Relaxed structures: Ti3Cr2N5

In Ti3Cr2N5, a fraction x of the Cr atoms was replaced by Al. Every composition used one cell of 10 atoms with 2 of these sites, and the atoms and the lattice relaxed.

Ti3Cr2N5 (C2/m), spin-polarized, relaxed in r2SCAN:
{"group": "C2/m", "cell": {"a": 9.753, "b": 2.984, "c": 7.284, "beta": 119.32}, "sites": [["Cr", "4i", 0.2013, 0.5, 0.7999], ["N", "2d", 0, 0.5, 0.5], ["N", "4i", 0.1051, 0, 0.9004], ["N", "4i", 0.2007, 0.5, 0.2989], ["Ti", "2b", 0, 0.5, 0], ["Ti", "4i", 0.0978, 0, 0.4034]]}

Ti3AlCrN5 (Cm), spin-polarized, relaxed in PBEsol:
{"group": "Cm", "cell": {"a": 9.649, "b": 2.933, "c": 7.191, "beta": 119.03}, "sites": [["Al", "2a", 0.2968, 0, 0.1964], ["Cr", "2a", 0.1941, 0.5, 0.7924], ["N", "2a", 0.1084, 0, 0.9073], ["N", "2a", 0.2036, 0.5, 0.2949], ["N", "2a", 0.3, 0, 0.7018], ["N", "2a", 0.3932, 0.5, 0.1025], ["N", "2a", 0.4947, 0, 0.4911], ["Ti", "2a", 0.1067, 0, 0.4153], ["Ti", "2a", 0.4108, 0.5, 0.6068], ["Ti", "2a", 0.4916, 0, 0.9915]]}

Ti3Al2N5 (C2/m), relaxed in r2SCAN:
{"group": "C2/m", "cell": {"a": 9.874, "b": 2.92, "c": 7.227, "beta": 119.75}, "sites": [["Al", "4i", 0.1996, 0.5, 0.8036], ["N", "2d", 0, 0.5, 0.5], ["N", "4i", 0.1091, 0, 0.9001], ["N", "4i", 0.2067, 0.5, 0.2916], ["Ti", "2b", 0, 0.5, 0], ["Ti", "4i", 0.1021, 0, 0.4016]]}

Ti3Al2N5 (C2/m), relaxed in PBEsol:
{"group": "C2/m", "cell": {"a": 9.837, "b": 2.91, "c": 7.194, "beta": 119.77}, "sites": [["Al", "4i", 0.199, 0.5, 0.8025], ["N", "2d", 0, 0.5, 0.5], ["N", "4i", 0.1084, 0, 0.9002], ["N", "4i", 0.2064, 0.5, 0.2923], ["Ti", "2b", 0, 0.5, 0], ["Ti", "4i", 0.1022, 0, 0.4009]]}
